Relaxed structures: Ag2CdSiSe2Te2

In Ag2CdSiSe2Te2, every Cd atom was replaced by Zn or Pb. Each began in the structure of Ag2CdSiSe2Te2, and the atoms and the lattice relaxed within its symmetry.

Ag2CdSiSe2Te2 (C2), relaxed in HSE06 (VASP):
{"group": "C2", "cell": {"a": 13.744, "b": 6.08, "c": 6.05, "beta": 114.99}, "sites": [["Ag", "4c", 0.2496, 0.9971, 0.2781], ["Cd", "2a", 0, 0.5011, 0], ["Se", "4c", 0.1108, 0.2331, 0.3845], ["Si", "2b", 0, 0.029, 0.5], ["Te", "4c", 0.1236, 0.7865, 0.8428]]}

Ag2ZnSiSe2Te2 (C2), relaxed in HSE06 (VASP):
{"group": "C2", "cell": {"a": 13.973, "b": 5.851, "c": 5.813, "beta": 113.97}, "sites": [["Ag", "4c", 0.2494, 0.0038, 0.2806], ["Se", "4c", 0.1058, 0.2444, 0.37], ["Si", "2b", 0, 0.0277, 0.5], ["Te", "4c", 0.1182, 0.7726, 0.8523], ["Zn", "2a", 0, 0.4942, 0]]}

Ag2PbSiSe2Te2 (C2), unstable to distortion according to a learned potential, relaxed in PBEsol (GPAW):
{"group": "C2", "cell": {"a": 10.69, "b": 7.265, "c": 6.908, "beta": 126.18}, "sites": [["Ag", "4c", 0.1496, 0.9235, 0.2127], ["Pb", "2a", 0, 0.4917, 0], ["Se", "4c", 0.1447, 0.2322, 0.4116], ["Si", "2b", 0, 0.0686, 0.5], ["Te", "4c", 0.1644, 0.8459, 0.8448]]}

Ag2PbSiSe2Te2 (C2), unstable to distortion according to a learned potential, relaxed in r2SCAN (VASP):
{"group": "C2", "cell": {"a": 10.994, "b": 7.335, "c": 7.084, "beta": 127.25}, "sites": [["Ag", "4c", 0.1642, 0.9521, 0.2042], ["Pb", "2a", 0, 0.4685, 0], ["Se", "4c", 0.1424, 0.2267, 0.4258], ["Si", "2b", 0, 0.0592, 0.5], ["Te", "4c", 0.1633, 0.8391, 0.8409]]}

Ag2ZnSiSe2Te2 (C2), held on the lattice of Ag2CdSiSe2Te2, relaxed in HSE06 (VASP):
{"group": "C2", "cell": {"a": 13.747, "b": 6.08, "c": 6.05, "beta": 114.99}, "sites": [["Ag", "4c", 0.2493, 0.0022, 0.2739], ["Se", "4c", 0.1067, 0.2425, 0.3733], ["Si", "2b", 0, 0.0291, 0.5], ["Te", "4c", 0.1179, 0.7759, 0.8491], ["Zn", "2a", 0, 0.4932, 0]]}

Ag2ZnSiSe2Te2 (C2), held on the lattice of Ag2CdSiSe2Te2, relaxed in PBEsol (GPAW):
{"group": "C2", "cell": {"a": 13.43, "b": 6.036, "c": 6.006, "beta": 115.31}, "sites": [["Ag", "4c", 0.2496, 0.9988, 0.2744], ["Se", "4c", 0.1106, 0.2467, 0.3709], ["Si", "2b", 0, 0.031, 0.5], ["Te", "4c", 0.1211, 0.7727, 0.8542], ["Zn", "2a", 0, 0.4959, 0]]}

Ag2ZnSiSe2Te2 (C2), held on the lattice of Ag2CdSiSe2Te2, relaxed in r2SCAN (VASP):
{"group": "C2", "cell": {"a": 13.65, "b": 6.086, "c": 6.043, "beta": 114.97}, "sites": [["Ag", "4c", 0.2495, 0.9988, 0.2765], ["Se", "4c", 0.1073, 0.2443, 0.3702], ["Si", "2b", 0, 0.031, 0.5], ["Te", "4c", 0.1195, 0.7748, 0.8505], ["Zn", "2a", 0, 0.4967, 0]]}
